Relaxed structures: TlGaPAs

Biaxial strain was applied to TlGaPAs in the (001) plane. Positive strain is tensile. Indices refer to the conventional cell of the ordered crystal (Pmm2). On the tetragonal axes of the simpler crystal in which P and As aren't told apart, (001) is of the type {001}. The atoms and the rest of the lattice relaxed, so that the only stress is the imposed one.

TlGaPAs (Pmm2), -1.5% biaxial strain in the (001) plane, relaxed in PBEsol (VASP):
{"group": "Pmm2", "cell": {"a": 4.02, "b": 4.061, "c": 5.973}, "sites": [["As", "1b", 0, 0.5, 0.2225], ["Ga", "1a", 0, 0, 0.992], ["P", "1c", 0.5, 0, 0.7756], ["Tl", "1d", 0.5, 0.5, 0.5099]]}

TlGaPAs (Pmm2), -0.75% biaxial strain in the (001) plane, relaxed in PBEsol (VASP):
{"group": "Pmm2", "cell": {"a": 4.05, "b": 4.092, "c": 5.929}, "sites": [["As", "1b", 0, 0.5, 0.2224], ["Ga", "1a", 0, 0, 0.992], ["P", "1c", 0.5, 0, 0.7757], ["Tl", "1d", 0.5, 0.5, 0.5099]]}

TlGaPAs (Pmm2), +0.75% biaxial strain in the (001) plane, relaxed in PBEsol (VASP):
{"group": "Pmm2", "cell": {"a": 4.112, "b": 4.154, "c": 5.838}, "sites": [["As", "1b", 0, 0.5, 0.2222], ["Ga", "1a", 0, 0, 0.992], ["P", "1c", 0.5, 0, 0.7757], ["Tl", "1d", 0.5, 0.5, 0.5101]]}

TlGaPAs (Pmm2), +1.5% biaxial strain in the (001) plane, relaxed in PBEsol (VASP):
{"group": "Pmm2", "cell": {"a": 4.142, "b": 4.184, "c": 5.792}, "sites": [["As", "1b", 0, 0.5, 0.2221], ["Ga", "1a", 0, 0, 0.992], ["P", "1c", 0.5, 0, 0.7758], ["Tl", "1d", 0.5, 0.5, 0.5101]]}

TlGaPAs (Pmm2), +1.5% biaxial strain in the (001) plane, other dimensions held, relaxed in PBEsol (VASP):
{"group": "Pmm2", "cell": {"a": 4.142, "b": 4.184, "c": 5.884}, "sites": [["As", "1b", 0, 0.5, 0.2225], ["Ga", "1a", 0, 0, 0.992], ["P", "1c", 0.5, 0, 0.7756], ["Tl", "1d", 0.5, 0.5, 0.5099]]}
